Relaxed structures: Ba7Tl13ZnS14

A second Zn atom was put on Tl sites at different distances from the first, in Zn-doped BaTl2S2. All runs used one cell of 35 atoms, in which the atoms and the lattice relaxed.

Ba7Tl13ZnS14 (R3), spin-polarized, relaxed in r2SCAN+rVV10:
{"group": "R3", "cell": {"a": 11.641, "c": 27.008}, "sites": [["Ba", "3a", 0, 0, 0.9988], ["Ba", "9b", 0.0447, 0.238, 0.6651], ["Ba", "9b", 0.1394, 0.7138, 0.0017], ["S", "3a", 0, 0, 0.4011], ["S", "3a", 0, 0, 0.5974], ["S", "9b", 0.0426, 0.2151, 0.2613], ["S", "9b", 0.0451, 0.2365, 0.067], ["S", "9b", 0.1446, 0.7164, 0.5979], ["S", "9b", 0.1457, 0.7128, 0.3992], ["Tl", "3a", 0, 0, 0.7882], ["Tl", "9b", 0.0524, 0.2437, 0.4568], ["Tl", "9b", 0.0541, 0.237, 0.873], ["Tl", "9b", 0.14, 0.713, 0.2066], ["Tl", "9b", 0.1695, 0.7069, 0.7987], ["Zn", "3a", 0, 0, 0.2325]]}

Ba7Tl13ZnS14 (R3), spin-polarized, relaxed in rVV10:
{"group": "R3", "cell": {"a": 11.758, "c": 27.488}, "sites": [["Ba", "3a", 0, 0, 0.001], ["Ba", "9b", 0.0473, 0.8066, 0.6654], ["Ba", "9b", 0.1402, 0.4291, 0.0011], ["S", "3a", 0, 0, 0.4011], ["S", "3a", 0, 0, 0.6001], ["S", "9b", 0.0448, 0.8098, 0.2681], ["S", "9b", 0.0502, 0.8111, 0.0673], ["S", "9b", 0.1418, 0.4292, 0.601], ["S", "9b", 0.1585, 0.4485, 0.404], ["Tl", "3a", 0, 0, 0.2116], ["Tl", "9b", 0.042, 0.8297, 0.8707], ["Tl", "9b", 0.0472, 0.8074, 0.4587], ["Tl", "9b", 0.1428, 0.4245, 0.2104], ["Tl", "9b", 0.1478, 0.4284, 0.7921], ["Zn", "3a", 0, 0, 0.7696]]}

Ba7Tl12Zn2S14 (P1), close pair, relaxed in r2SCAN+rVV10:
35
Lattice="4.4619 -5.1255 -8.9874 -6.6068 -1.2582 -8.9602 2.1716 6.2541 -8.9331" pbc="T T T"
Zn -0.613 0.805 -23.122
Zn -0.201 0.016 -20.792
S 1.83 -1.166 -19.94
S -2.083 -1.233 -19.786
S -0.051 2.263 -19.748
Ba -0.057 -2.647 -17.928
Ba 6.592 1.117 -17.931
Ba -2.264 1.205 -17.829
Ba 2.189 1.187 -17.821
S 4.422 -0.162 -16.124
S -0.047 -0.121 -16.073
S -2.222 3.782 -16.105
S -2.268 -3.958 -15.936
Tl 2.248 -1.386 -14.614
Tl 0.02 2.519 -14.579
Tl 0.234 -5.213 -14.539
Tl -2.262 -1.25 -14.514
Tl -4.511 2.678 -14.472
Tl 2.361 1.256 -12.456
Tl -4.466 -2.75 -12.443
Tl 0.017 -2.597 -12.362
Tl 4.434 -2.64 -12.383
Tl -2.304 1.324 -12.369
Tl -0.037 5.032 -12.248
S -4.484 -0.058 -10.879
S 0.072 -0.021 -10.89
S 2.217 -3.841 -10.791
S 2.167 3.722 -10.752
Ba -2.222 -1.308 -9.13
Ba -0.088 2.497 -9.037
Ba 2.182 -1.308 -8.948
S -2.245 1.222 -7.253
S -0.11 -2.46 -7.234
S 2.091 1.222 -7.149
Tl -0.056 -0.065 -5.675

Ba7Tl12Zn2S14 (P1), close pair, relaxed in rVV10:
35
Lattice="4.5153 -5.1846 -9.1271 -6.6797 -1.2819 -9.0912 2.2075 6.324 -9.0659" pbc="T T T"
Zn -0.667 0.785 -23.463
Zn -0.191 0.012 -21.082
S 1.881 -1.191 -20.216
S -2.104 -1.263 -20.059
S -0.032 2.295 -20.027
Ba -0.043 -2.68 -18.196
Ba 6.68 1.129 -18.201
Ba -2.276 1.212 -18.113
Ba 2.235 1.198 -18.093
S 4.482 -0.163 -16.401
S -2.236 3.802 -16.377
S -0.032 -0.121 -16.349
S -2.286 -4.006 -16.215
Tl 2.284 -1.391 -14.856
Tl 0.223 -5.253 -14.799
Tl -2.27 -1.295 -14.767
Tl 0.027 2.531 -14.818
Tl -4.534 2.632 -14.738
Tl -4.509 -2.744 -12.593
Tl 2.369 1.268 -12.616
Tl 4.49 -2.656 -12.545
Tl 0.026 -2.626 -12.526
Tl -2.306 1.308 -12.523
Tl -0.047 5.085 -12.421
S -4.521 -0.059 -10.991
S 0.06 -0.026 -11.013
S 2.247 -3.88 -10.925
S 2.191 3.766 -10.895
Ba -2.24 -1.329 -9.239
Ba -0.074 2.524 -9.164
Ba 2.211 -1.33 -9.079
S -0.088 -2.507 -7.36
S -2.262 1.24 -7.387
S 2.138 1.24 -7.295
Tl -0.048 -0.068 -5.773

Ba7Tl12Zn2S14 (P1), middle pair, relaxed in r2SCAN+rVV10:
35
Lattice="4.425 -5.1283 -8.8554 -6.6299 -1.2979 -8.8428 2.2135 6.3617 -8.8285" pbc="T T T"
Ba 0.022 -0.071 -26.487
Zn -0.035 -0.043 -19.931
S -1.981 -1.184 -19.623
S 1.955 -1.188 -19.623
S 0.011 2.231 -19.614
Ba 0.004 -2.63 -17.591
Ba 2.286 1.239 -17.642
Ba -2.311 1.315 -17.619
S -0.079 0.03 -15.962
S -2.064 3.883 -15.97
S -2.245 -3.832 -15.911
S 4.409 -0.112 -15.878
Tl 0.043 2.555 -14.48
Tl -2.2 -1.251 -14.413
Tl 4.485 2.495 -14.355
Tl -0.091 -5.295 -14.332
Tl 2.623 -1.595 -14.08
Tl -4.861 2.432 -13.957
Tl -4.525 -2.59 -12.252
Tl 0.087 -2.574 -12.285
Tl -2.275 1.328 -12.294
Tl 2.188 1.271 -12.284
Tl 0.089 5.153 -12.267
Zn 4.482 -2.963 -12.074
S 2.438 -3.75 -10.804
S -4.562 0.023 -10.778
S 0.032 0.008 -10.746
S 2.131 3.85 -10.682
Ba -2.148 -1.334 -8.973
Ba 2.275 -1.222 -8.934
Ba -0.083 2.544 -8.911
S 0.1 -2.59 -7.166
S 2.109 1.311 -7.056
S -2.182 1.165 -7.045
Tl 0.028 0.229 -5.464

Ba7Tl12Zn2S14 (P1), middle pair, relaxed in rVV10:
35
Lattice="4.4383 -5.1505 -9.133 -6.6829 -1.3032 -9.1366 2.2232 6.418 -9.1204" pbc="T T T"
Zn -0.044 -0.004 -20.552
S -2.026 -1.153 -20.215
S 1.968 -1.172 -20.226
S -0.007 2.305 -20.195
Ba -0.022 -2.662 -18.226
Ba -2.327 1.326 -18.176
Ba 2.273 1.282 -18.182
S -2.266 -3.863 -16.495
S 4.448 -0.072 -16.464
S -0.064 -0.012 -16.487
S -2.169 3.893 -16.488
Tl -0.105 -5.254 -14.86
Tl -2.231 -1.291 -14.918
Tl 4.514 2.533 -14.853
Tl -0.001 2.569 -14.919
Tl 2.41 -1.436 -14.754
Tl -4.689 2.525 -14.661
Zn 4.462 -2.733 -12.65
Tl -4.518 -2.591 -12.585
Tl 0.063 -2.62 -12.591
Tl -2.296 1.237 -12.597
Tl 2.231 1.323 -12.595
Tl 0.004 5.226 -12.583
S 2.26 -3.828 -11.011
S -4.431 -0.057 -11.009
S 0.013 0 -11.019
S 2.152 3.861 -10.982
Ba -6.666 -1.295 -9.18
Ba -2.173 -1.347 -9.179
Ba 2.268 -1.249 -9.218
Ba -0.078 2.565 -9.195
S 0.097 -2.587 -7.358
S -2.232 1.21 -7.324
S 2.131 1.319 -7.333
Tl 0.003 0.139 -5.685

Ba7Tl12Zn2S14 (P1), far pair, relaxed in r2SCAN+rVV10:
35
Lattice="4.4475 -5.1172 -8.8318 -6.629 -1.2247 -8.8417 2.172 6.386 -8.8493" pbc="T T T"
Zn -0.021 0.112 -19.929
S -1.987 -1.048 -19.627
S 1.938 -0.985 -19.597
S -0.056 2.387 -19.57
Ba 0.033 -2.599 -17.716
Ba -4.424 5.14 -17.669
Ba -2.363 1.346 -17.603
Ba 2.227 1.365 -17.57
S 4.378 -0.038 -15.912
S -2.185 3.867 -15.884
S -2.182 -3.589 -15.818
S -0.155 -0.089 -15.797
Zn -1.885 -1.464 -14.536
Tl -0.054 -5.142 -14.25
Tl 2.219 -1.293 -14.339
Tl 4.52 2.519 -14.307
Tl -0.096 2.631 -14.317
Tl -4.453 2.688 -14.257
Tl -2.206 0.748 -12.603
Tl -4.114 -2.334 -12.52
Tl -0.152 -2.44 -12.327
Tl 4.458 -2.679 -12.164
Tl 2.161 1.428 -12.211
Tl 0.002 5.254 -12.142
S -4.37 -0.058 -10.705
S -0.013 -0.028 -10.728
S 2.043 3.822 -10.622
S 2.34 -3.809 -10.536
Ba -2.171 -1.32 -8.873
Ba 2.263 -1.171 -8.874
Ba -0.182 2.569 -8.932
S 0.121 -2.47 -7.019
S -2.304 1.203 -7.031
S 2.044 1.37 -7.045
Tl 0.006 0.02 -5.551

Ba7Tl12Zn2S14 (P1), far pair, relaxed in rVV10:
35
Lattice="4.4771 -5.1335 -9.1022 -6.6715 -1.2506 -9.0988 2.2206 6.4374 -9.121" pbc="T T T"
Zn 0.011 0.078 -20.505
S 1.992 -1.063 -20.179
S -1.994 -1.086 -20.148
S -0.021 2.391 -20.143
Ba 0.034 -2.585 -18.158
Ba 2.309 1.384 -18.169
Ba -2.306 1.341 -18.096
S 4.464 0 -16.451
S -2.209 -3.745 -16.375
S 0.024 0.035 -16.395
S -2.178 3.908 -16.417
Tl 2.241 -1.24 -14.85
Tl -0.053 -5.161 -14.765
Zn -2.156 -1.448 -14.796
Tl 0.017 2.602 -14.842
Tl 4.574 2.553 -14.81
Tl -4.464 2.689 -14.78
Tl -2.227 0.934 -12.8
Tl -4.358 -2.478 -12.656
Tl -0.072 -2.49 -12.643
Tl 4.516 -2.607 -12.521
Tl 2.228 1.398 -12.537
Tl 0.011 5.255 -12.525
S -4.393 -0.027 -10.955
S 0.01 -0.016 -10.988
S 2.334 -3.787 -10.904
S 2.145 3.85 -10.925
Ba -0.119 2.595 -9.201
Ba -6.648 -1.255 -9.119
Ba -2.182 -1.323 -9.14
Ba 2.289 -1.195 -9.124
S 0.107 -2.504 -7.286
S -2.266 1.225 -7.299
S 2.095 1.378 -7.315
Tl 0.018 0.048 -5.758
